Relaxed structures: Sc3Pt2In

Films of Sc3Pt2In with (101) faces were cut to different thicknesses. Each has the bulk's composition, and bare surfaces. Indices refer to the conventional cell of the ordered crystal (P4/mmm). The in-plane lattice was held at the bulk's, and all atoms relaxed.

The (101) surface of Sc3Pt2In (P4/mmm), 6.3 Å film, relaxed in r2SCAN:
12
Lattice="11.0307 0 0 0 3.3244 0 0 0 18.2968" pbc="T T F"
Sc 6.856 0 6.654
In 4.279 1.662 6.876
Pt 1.379 1.662 7.082
Sc 10.248 0 7.667
Pt 8.074 1.662 8.4
Sc 2.306 0 8.797
Sc 5.709 0 9.5
Pt 10.972 1.662 9.897
Sc 8.798 0 10.63
Pt 6.636 1.662 11.215
In 3.737 1.662 11.42
Sc 1.16 0 11.643

The (101) surface of Sc3Pt2In (P4/mmm), 6.3 Å film, relaxed in PBEsol:
12
Lattice="10.9188 0 0 0 3.2958 0 0 0 18.2968" pbc="T T F"
Sc 6.785 0 6.671
In 4.216 1.648 6.891
Pt 1.34 1.648 7.108
Sc 10.121 0 7.66
Pt 7.967 1.648 8.439
Sc 2.279 0 8.819
Sc 5.656 0 9.478
Pt 10.886 1.648 9.858
Sc 8.732 0 10.637
Pt 6.594 1.648 11.189
In 3.718 1.648 11.405
Sc 1.149 0 11.626

The (101) surface of Sc3Pt2In (P4/mmm), 9.4 Å film, relaxed in r2SCAN:
18
Lattice="11.0307 0 0 0 3.3244 0 0 0 21.4388" pbc="T T F"
Sc 6.895 0 6.726
Pt 1.16 1.662 6.743
In 4.372 1.662 7.239
Sc 10.201 0 7.569
Pt 8.088 1.662 8.441
Sc 2.109 0 8.524
Sc 5.962 0 9.662
Pt 0.092 1.662 9.87
Sc 9.021 0 10.719
In 3.505 1.662 10.719
Pt 6.918 1.662 11.569
Sc 1.048 0 11.777
Sc 4.901 0 12.914
Pt 9.953 1.662 12.998
Sc 7.841 0 13.87
In 2.638 1.662 14.2
Sc 0.116 0 14.713
Pt 5.85 1.662 14.695

The (101) surface of Sc3Pt2In (P4/mmm), 9.4 Å film, relaxed in PBEsol:
18
Lattice="10.9188 0 0 0 3.2958 0 0 0 21.4388" pbc="T T F"
Sc 6.854 0 6.749
Pt 1.197 1.648 6.788
In 4.322 1.648 7.197
Sc 10.115 0 7.602
Pt 8.013 1.648 8.504
Sc 2.116 0 8.562
Sc 5.881 0 9.636
Pt 0.112 1.648 9.875
Sc 8.929 0 10.719
In 3.47 1.648 10.719
Pt 6.827 1.648 11.564
Sc 1.058 0 11.803
Sc 4.824 0 12.877
Pt 9.845 1.648 12.935
Sc 7.743 0 13.837
In 2.617 1.648 14.241
Sc 0.085 0 14.69
Pt 5.743 1.648 14.651

The (101) surface of Sc3Pt2In (P4/mmm), 12.6 Å film, relaxed in r2SCAN:
24
Lattice="11.0307 0 0 0 3.3244 0 0 0 24.5809" pbc="T T F"
Sc 6.733 0 6.644
Pt 1.195 1.662 6.869
In 4.164 1.662 6.882
Sc 10.064 0 7.519
Pt 7.893 1.662 8.43
Sc 2.106 0 8.616
Sc 5.76 0 9.505
Pt 10.803 1.662 9.602
Sc 8.846 0 10.718
In 3.524 1.662 10.869
Pt 6.664 1.662 11.42
Sc 0.891 0 11.601
Sc 5.114 0 12.98
Pt 10.372 1.662 13.161
In 2.482 1.662 13.711
Sc 8.191 0 13.863
Pt 6.233 1.662 14.979
Sc 0.246 0 15.076
Sc 3.9 0 15.964
Pt 9.143 1.662 16.151
Sc 6.972 0 17.061
In 1.841 1.662 17.699
Pt 4.811 1.662 17.712
Sc 10.304 0 17.937

The (101) surface of Sc3Pt2In (P4/mmm), 12.6 Å film, relaxed in PBEsol:
24
Lattice="10.9188 0 0 0 3.2958 0 0 0 24.5809" pbc="T T F"
Sc 6.696 0 6.696
Pt 1.195 1.648 6.907
In 4.136 1.648 6.946
Sc 9.971 0 7.543
Pt 7.832 1.648 8.496
Sc 2.094 0 8.658
Sc 5.712 0 9.522
Pt 10.714 1.648 9.615
Sc 8.776 0 10.75
In 3.504 1.648 10.874
Pt 6.596 1.648 11.449
Sc 0.911 0 11.605
Sc 5.034 0 12.976
Pt 10.267 1.648 13.132
In 2.441 1.648 13.707
Sc 8.088 0 13.831
Pt 6.15 1.648 14.965
Sc 0.232 0 15.059
Sc 3.851 0 15.923
Pt 9.031 1.648 16.085
Sc 6.892 0 17.038
In 1.808 1.648 17.634
Pt 4.75 1.648 17.674
Sc 10.168 0 17.885
